W2TaSi6 (C2/m)

This crystal was built from W2MoSi6 (C2/m; itself made from WSi2 by substitution) by replacing Mo by Ta.

The geometry is from PBE (Quantum ESPRESSO, 50 Ry cutoff) under symmetry constraints. Values from the machine-learned potential PET-OMat-S follow a separate relaxation.

Computing times, on virtual CPUs of a shared server
Method | k-points | One run
PBE (Quantum ESPRESSO) | 10×10×3 | 2.5 min on 8 CPUs
LAK (VASP) | 10×10×3 | not given
PET-OMat-S | n/a | under 1 s on 1 CPU
One run is the wall time to compute the 9-atom cell from scratch, at fixed geometry with those k-points, plus any analysis of its bands, orbitals and charges, which differs between methods.

The density of states is a broadened average over interpolated bands, and can be 20% or more from the value at the Fermi level itself.

Method | Formation energy (eV/atom) | Volume per atom (Å³) | Bulk modulus (GPa) | Density of states at E_F (states/eV per atom)
PBE | −0.360 | 14.00 | n/a | 0.25
PET-OMat-S | −0.354 | 14.03 | 202 | n/a

It has no band gap in PBE, and the states at the Fermi level are mainly W d and Ta d.

At 0 K, PET-OMat-S finds no imaginary vibration in a supercell of 36 atoms.

The crystal is monoclinic, C2/m (No. 12), with a = 8.604 Å, b = 3.239 Å, c = 9.762 Å, β = 112.1°. Its sites are Si 4i (0.334, 0, 0.445), 4i (0.666, 0, 0.225), 4i (0.334, 0, 0.115); Ta 2a (0, 0, 0); W 4i (0.001, 0, 0.336).